Relaxed structures: In2TeSe

One point defect at a time was put into a sheet of In2TeSe: Te-on-Se antisite; In vacancy (next to 1 In and 3 Te). The perfect cell has 36 atoms. Its lattice was held, and the atoms relaxed.

A neutral Te-on-Se antisite in a sheet of In2TeSe, 36-atom cell, relaxed in r2SCAN (VASP):
36
Lattice="12.5685 0 0 -6.2843 10.8847 0 0 0 18.4837" pbc="T T F"
Te 4.184 2.419 6.51
Te 8.385 2.419 6.51
Te -2.092 6.042 6.51
Te 2.092 6.042 6.51
Te 6.284 6.047 6.524
Te -4.193 9.68 6.51
Te 0 9.675 6.494
Te 4.193 9.68 6.51
Te 0 2.419 6.575
In 2.113 1.199 7.99
In 6.284 1.207 7.951
In 10.455 1.199 7.99
In 4.184 4.835 7.966
In 8.384 4.835 7.966
In 0 4.859 7.99
In -2.092 8.467 7.951
In 2.092 8.467 7.951
In 6.284 8.472 7.966
In 6.284 1.207 10.744
In -2.093 8.467 10.744
In 2.093 8.467 10.744
In 2.155 1.175 10.783
In 10.414 1.175 10.783
In 4.189 4.837 10.761
In 8.379 4.837 10.761
In 0 4.907 10.783
In 6.284 8.466 10.761
Se 6.284 6.047 11.937
Se 0 9.675 11.927
Se 4.225 2.42 11.952
Se 8.344 2.42 11.952
Se -2.113 6.077 11.952
Se 2.113 6.077 11.952
Se -4.173 9.644 11.952
Se 4.173 9.644 11.952
Te 0 2.419 12.195

A neutral Te-on-Se antisite in a sheet of In2TeSe, 36-atom cell, relaxed in PBEsol (VASP):
36
Lattice="12.4371 0 0 -6.2186 10.7709 0 0 0 18.4837" pbc="T T F"
Te 4.14 2.395 6.505
Te 8.297 2.395 6.505
Te -2.071 5.978 6.505
Te 2.071 5.978 6.505
Te 6.219 5.984 6.523
Te -4.15 9.578 6.505
Te 0 9.574 6.492
Te 4.15 9.578 6.505
Te 0 2.394 6.572
In 2.093 1.185 7.999
In 6.219 1.195 7.96
In 10.344 1.185 7.999
In 0 4.811 7.999
In 4.14 4.784 7.979
In 8.297 4.784 7.979
In -2.072 8.378 7.96
In 2.072 8.378 7.96
In 6.219 8.384 7.979
In 6.219 1.196 10.73
In 4.144 4.786 10.75
In 8.293 4.786 10.75
In -2.072 8.378 10.73
In 2.072 8.378 10.73
In 6.219 8.379 10.75
In 2.134 1.161 10.767
In 10.303 1.161 10.767
In 0 4.858 10.767
Se 6.219 5.984 11.946
Se 0 9.574 11.934
Se 4.18 2.395 11.961
Se 8.257 2.395 11.961
Se -2.091 6.013 11.961
Se 2.091 6.013 11.961
Se -4.13 9.544 11.961
Se 4.13 9.544 11.961
Te 0 2.394 12.186

A neutral In vacancy (next to 1 In and 3 Te) in a sheet of In2TeSe, 36-atom cell, relaxed in r2SCAN (VASP):
35
Lattice="12.5685 0 0 -6.2843 10.8847 0 0 0 18.4837" pbc="T T F"
Te 8.379 2.454 6.453
Te -2.125 6.029 6.453
Te 6.315 6.029 6.453
Te 2.095 6.051 6.479
Te 0.004 9.673 6.479
Te 4.186 9.673 6.479
Te 0.302 2.245 7.209
Te 3.888 2.245 7.209
Te -4.19 10.023 7.209
In 6.377 1.169 8.006
In 10.381 1.169 8.006
In 8.379 4.838 7.995
In -0.011 4.938 8.006
In 4.201 4.938 8.006
In -2.013 8.406 8.006
In 6.203 8.406 8.006
In 2.095 8.466 7.979
In 2.095 1.209 9.671
In 6.334 1.192 10.788
In 10.424 1.192 10.788
In 8.379 4.838 10.814
In -0.009 4.889 10.788
In 4.199 4.889 10.788
In -2.055 8.432 10.788
In 6.244 8.432 10.788
In 2.095 8.466 10.798
Se 0.187 2.311 11.507
Se 4.002 2.311 11.507
Se -4.19 9.892 11.507
Se 8.379 2.441 12.027
Se -2.114 6.036 12.027
Se 6.303 6.036 12.027
Se 2.095 6.06 11.997
Se 0.011 9.669 11.997
Se 4.178 9.669 11.997

A neutral In vacancy (next to 1 In and 3 Te) in a sheet of In2TeSe, 36-atom cell, relaxed in PBEsol (VASP):
35
Lattice="12.4371 0 0 -6.2186 10.7709 0 0 0 18.4837" pbc="T T F"
Te 8.291 2.439 6.448
Te -2.112 5.961 6.448
Te 6.258 5.961 6.448
Te 2.073 5.992 6.477
Te 0.007 9.57 6.477
Te 4.138 9.57 6.477
Te 0.327 2.205 7.216
Te 3.819 2.205 7.216
Te -4.146 9.951 7.216
In 6.314 1.16 8.013
In 10.269 1.16 8.013
In 8.291 4.787 8.018
In -0.016 4.888 8.013
In 4.161 4.888 8.013
In -1.993 8.313 8.013
In 6.139 8.313 8.013
In 2.073 8.377 7.998
In 2.073 1.197 9.647
In 6.268 1.182 10.774
In 10.315 1.182 10.774
In -0.012 4.837 10.774
In 4.158 4.837 10.774
In 8.291 4.787 10.809
In -2.036 8.342 10.774
In 6.181 8.342 10.774
In 2.073 8.377 10.789
Se 0.205 2.275 11.503
Se 3.941 2.275 11.503
Se -4.146 9.811 11.503
Se 8.291 2.414 12.038
Se -2.091 5.974 12.038
Se 2.073 5.994 12.002
Se 6.236 5.974 12.038
Se 0.009 9.569 12.002
Se 4.137 9.569 12.002
